Relaxed structures: CoNiSi2

Biaxial strain was applied to CoNiSi2 in the (010) plane. Positive strain is tensile. The atoms and the rest of the lattice relaxed, so that the only stress is the imposed one.

CoNiSi2 (P21), +1.2% biaxial strain in the (010) plane, relaxed in r2SCAN (VASP):
{"group": "P2_1", "cell": {"a": 4.464, "b": 4.371, "c": 4.473, "beta": 90.25}, "sites": [["Co", "2a", 0.3954, 0.8526, 0.6507], ["Ni", "2a", 0.0982, 0.646, 0.1449], ["Si", "2a", 0.0977, 0.1543, 0.3496], ["Si", "2a", 0.4091, 0.347, 0.8431]]}

CoNiSi2 (P21), +1.2% biaxial strain in the (010) plane, relaxed in PBEsol (VASP):
{"group": "P2_1", "cell": {"a": 4.466, "b": 4.375, "c": 4.476, "beta": 90.24}, "sites": [["Co", "2a", 0.3953, 0.8525, 0.6509], ["Ni", "2a", 0.098, 0.6461, 0.1449], ["Si", "2a", 0.0976, 0.1546, 0.3492], ["Si", "2a", 0.4096, 0.3468, 0.8427]]}

CoNiSi2 (P21), +2.4% biaxial strain in the (010) plane, relaxed in r2SCAN (VASP):
{"group": "P2_1", "cell": {"a": 4.517, "b": 4.33, "c": 4.526, "beta": 90.25}, "sites": [["Co", "2a", 0.3957, 0.8537, 0.6503], ["Ni", "2a", 0.0976, 0.645, 0.1436], ["Si", "2a", 0.0971, 0.1538, 0.3502], ["Si", "2a", 0.4103, 0.3475, 0.8435]]}

CoNiSi2 (P21), +2.4% biaxial strain in the (010) plane, relaxed in PBEsol (VASP):
{"group": "P2_1", "cell": {"a": 4.519, "b": 4.333, "c": 4.529, "beta": 90.24}, "sites": [["Co", "2a", 0.3957, 0.8535, 0.6504], ["Ni", "2a", 0.0973, 0.6451, 0.1435], ["Si", "2a", 0.0969, 0.1541, 0.3497], ["Si", "2a", 0.4108, 0.3473, 0.843]]}

CoNiSi2 (P21), +3.6% biaxial strain in the (010) plane, relaxed in r2SCAN (VASP):
{"group": "P2_1", "cell": {"a": 4.569, "b": 4.293, "c": 4.579, "beta": 90.25}, "sites": [["Co", "2a", 0.3958, 0.8548, 0.65], ["Ni", "2a", 0.0972, 0.6438, 0.1424], ["Si", "2a", 0.0966, 0.1531, 0.3506], ["Si", "2a", 0.4114, 0.3482, 0.8437]]}

CoNiSi2 (P21), +3.6% biaxial strain in the (010) plane, relaxed in PBEsol (VASP):
{"group": "P2_1", "cell": {"a": 4.572, "b": 4.296, "c": 4.582, "beta": 90.24}, "sites": [["Co", "2a", 0.3957, 0.8547, 0.65], ["Ni", "2a", 0.0969, 0.644, 0.1421], ["Si", "2a", 0.0965, 0.1534, 0.35], ["Si", "2a", 0.4118, 0.348, 0.8432]]}

CoNiSi2 (P21), +3.6% biaxial strain in the (010) plane, other dimensions held, relaxed in r2SCAN (VASP):
{"group": "P2_1", "cell": {"a": 4.569, "b": 4.416, "c": 4.579, "beta": 90.25}, "sites": [["Co", "2a", 0.3932, 0.8554, 0.6489], ["Ni", "2a", 0.1002, 0.6432, 0.1425], ["Si", "2a", 0.0967, 0.154, 0.3488], ["Si", "2a", 0.4105, 0.3473, 0.8417]]}

CoNiSi2 (P21), +3.6% biaxial strain in the (010) plane, other dimensions held, relaxed in PBEsol (VASP):
{"group": "P2_1", "cell": {"a": 4.572, "b": 4.42, "c": 4.582, "beta": 90.24}, "sites": [["Co", "2a", 0.3931, 0.8552, 0.6491], ["Ni", "2a", 0.0998, 0.6434, 0.1425], ["Si", "2a", 0.0966, 0.1543, 0.3483], ["Si", "2a", 0.411, 0.347, 0.8412]]}
